Relaxed structures: LaYSbTe

In LaYSbTe, every Y atom was replaced by Sc or Lu. Each began in the structure of LaYSbTe, and the atoms and the lattice relaxed within its symmetry.

LaYSbTe (R3m), relaxed in optB86b-vdW (VASP):
{"group": "R3m", "cell": {"a": 4.459, "c": 21.886}, "sites": [["La", "3a", 0, 0, 0.0003], ["Sb", "3a", 0, 0, 0.2483], ["Te", "3a", 0, 0, 0.7582], ["Y", "3a", 0, 0, 0.5062]]}

LaYSbTe (R3m), relaxed in MS1 (VASP):
{"group": "R3m", "cell": {"a": 4.477, "c": 22.04}, "sites": [["La", "3a", 0, 0, 0.9994], ["Sb", "3a", 0, 0, 0.2487], ["Te", "3a", 0, 0, 0.758], ["Y", "3a", 0, 0, 0.5069]]}

LaYSbTe (R3m), relaxed in r2SCAN+SOC (our DFT code):
{"group": "R3m", "cell": {"a": 4.491, "c": 22.098}, "sites": [["La", "3a", 0, 0, 0.0003], ["Sb", "3a", 0, 0, 0.7518], ["Te", "3a", 0, 0, 0.2417], ["Y", "3a", 0, 0, 0.4932]]}

LaYSbTe (R3m), relaxed in HSE06 (our DFT code):
{"group": "R3m", "cell": {"a": 4.473, "c": 21.987}, "sites": [["La", "3a", 0, 0, 0.9997], ["Sb", "3a", 0, 0, 0.2482], ["Te", "3a", 0, 0, 0.7583], ["Y", "3a", 0, 0, 0.5068]]}

LaYSbTe (R3m), relaxed in rev-vdW-DF2 (CP2K):
{"group": "R3m", "cell": {"a": 4.483, "c": 22.074}, "sites": [["La", "3a", 0, 0, 0.0001], ["Sb", "3a", 0, 0, 0.7522], ["Te", "3a", 0, 0, 0.2414], ["Y", "3a", 0, 0, 0.4934]]}

LaScSbTe (R3m), relaxed in PBEsol (our DFT code):
{"group": "R3m", "cell": {"a": 4.321, "c": 21.222}, "sites": [["La", "3a", 0, 0, 0.0005], ["Sb", "3a", 0, 0, 0.2433], ["Sc", "3a", 0, 0, 0.5062], ["Te", "3a", 0, 0, 0.763]]}

LaScSbTe (R3m), relaxed in MS1 (VASP):
{"group": "R3m", "cell": {"a": 4.373, "c": 21.51}, "sites": [["La", "3a", 0, 0, 0.9995], ["Sb", "3a", 0, 0, 0.2438], ["Sc", "3a", 0, 0, 0.5069], ["Te", "3a", 0, 0, 0.7628]]}

LaScSbTe (R3m), relaxed in r2SCAN+SOC (our DFT code):
{"group": "R3m", "cell": {"a": 4.382, "c": 21.603}, "sites": [["La", "3a", 0, 0, 0.0003], ["Sb", "3a", 0, 0, 0.7567], ["Sc", "3a", 0, 0, 0.4928], ["Te", "3a", 0, 0, 0.2372]]}

LaScSbTe (R3m), relaxed in HSE06 (our DFT code):
{"group": "R3m", "cell": {"a": 4.359, "c": 21.511}, "sites": [["La", "3a", 0, 0, 0.9997], ["Sb", "3a", 0, 0, 0.243], ["Sc", "3a", 0, 0, 0.5071], ["Te", "3a", 0, 0, 0.7631]]}

LaScSbTe (R3m), relaxed in rev-vdW-DF2 (CP2K):
{"group": "R3m", "cell": {"a": 4.375, "c": 21.639}, "sites": [["La", "3a", 0, 0, 0.9999], ["Sb", "3a", 0, 0, 0.2428], ["Sc", "3a", 0, 0, 0.507], ["Te", "3a", 0, 0, 0.7632]]}

LaLuSbTe (R3m), relaxed in PBEsol (our DFT code):
{"group": "R3m", "cell": {"a": 4.381, "c": 21.53}, "sites": [["La", "3a", 0, 0, 0.9996], ["Lu", "3a", 0, 0, 0.4938], ["Sb", "3a", 0, 0, 0.7539], ["Te", "3a", 0, 0, 0.2396]]}

LaLuSbTe (R3m), relaxed in optB86b-vdW (VASP):
{"group": "R3m", "cell": {"a": 4.413, "c": 21.716}, "sites": [["La", "3a", 0, 0, 0.9999], ["Lu", "3a", 0, 0, 0.4936], ["Sb", "3a", 0, 0, 0.7539], ["Te", "3a", 0, 0, 0.2397]]}

LaLuSbTe (R3m), relaxed in MS1 (VASP):
{"group": "R3m", "cell": {"a": 4.417, "c": 21.759}, "sites": [["La", "3a", 0, 0, 0.0009], ["Lu", "3a", 0, 0, 0.4925], ["Sb", "3a", 0, 0, 0.7543], ["Te", "3a", 0, 0, 0.2392]]}

LaLuSbTe (R3m), relaxed in r2SCAN+SOC (our DFT code):
{"group": "R3m", "cell": {"a": 4.434, "c": 21.921}, "sites": [["La", "3a", 0, 0, 0.9996], ["Lu", "3a", 0, 0, 0.507], ["Sb", "3a", 0, 0, 0.2457], ["Te", "3a", 0, 0, 0.7607]]}

LaLuSbTe (R3m), relaxed in HSE06 (our DFT code):
{"group": "R3m", "cell": {"a": 4.431, "c": 21.873}, "sites": [["La", "3a", 0, 0, 0.9996], ["Lu", "3a", 0, 0, 0.507], ["Sb", "3a", 0, 0, 0.2462], ["Te", "3a", 0, 0, 0.7601]]}

LaScSbTe (R3m), held on the lattice of LaYSbTe, relaxed in r2SCAN (our DFT code):
{"group": "R3m", "cell": {"a": 4.491, "c": 22.103}, "sites": [["La", "3a", 0, 0, 0.0012], ["Sb", "3a", 0, 0, 0.7564], ["Sc", "3a", 0, 0, 0.4916], ["Te", "3a", 0, 0, 0.2378]]}

LaScSbTe (R3m), held on the lattice of LaYSbTe, relaxed in PBEsol (our DFT code):
{"group": "R3m", "cell": {"a": 4.428, "c": 21.704}, "sites": [["La", "3a", 0, 0, 0.0003], ["Sb", "3a", 0, 0, 0.7565], ["Sc", "3a", 0, 0, 0.4928], ["Te", "3a", 0, 0, 0.2374]]}

LaScSbTe (R3m), held on the lattice of LaYSbTe, relaxed in MS1 (VASP):
{"group": "R3m", "cell": {"a": 4.477, "c": 22.041}, "sites": [["La", "3a", 0, 0, 0.9984], ["Sb", "3a", 0, 0, 0.244], ["Sc", "3a", 0, 0, 0.5081], ["Te", "3a", 0, 0, 0.7625]]}

LaScSbTe (R3m), held on the lattice of LaYSbTe, relaxed in r2SCAN+SOC (our DFT code):
{"group": "R3m", "cell": {"a": 4.491, "c": 22.097}, "sites": [["La", "3a", 0, 0, 0.9988], ["Sb", "3a", 0, 0, 0.2436], ["Sc", "3a", 0, 0, 0.5085], ["Te", "3a", 0, 0, 0.7622]]}

LaScSbTe (R3m), held on the lattice of LaYSbTe, relaxed in HSE06 (our DFT code):
{"group": "R3m", "cell": {"a": 4.473, "c": 21.988}, "sites": [["La", "3a", 0, 0, 0.0013], ["Sb", "3a", 0, 0, 0.7569], ["Sc", "3a", 0, 0, 0.4915], ["Te", "3a", 0, 0, 0.2373]]}

LaScSbTe (R3m), held on the lattice of LaYSbTe, relaxed in rev-vdW-DF2 (CP2K):
{"group": "R3m", "cell": {"a": 4.483, "c": 22.073}, "sites": [["La", "3a", 0, 0, 0.9991], ["Sb", "3a", 0, 0, 0.243], ["Sc", "3a", 0, 0, 0.508], ["Te", "3a", 0, 0, 0.7628]]}
